Relaxed structures: Ga5BP6

In Ga5BP6, every Ga atom was replaced by Al or In. Each began in the structure of Ga5BP6, and the atoms and the lattice relaxed within its symmetry.

Al5BP6 (Cm), held on the lattice of Ga5BP6, relaxed in PBEsol:
{"group": "Cm", "cell": {"a": 6.462, "b": 11.215, "c": 6.463, "beta": 109.33}, "sites": [["Al", "2a", 0.4964, 0, 0.5028], ["Al", "4b", 0.0023, 0.3317, 0.9995], ["Al", "4b", 0.4985, 0.342, 0.4999], ["B", "2a", 0.0024, 0, 0.9974], ["P", "2a", 0.1112, 0, 0.3282], ["P", "2a", 0.1686, 0.5, 0.8913], ["P", "4b", 0.1134, 0.1452, 0.8851], ["P", "4b", 0.1216, 0.3302, 0.3806]]}
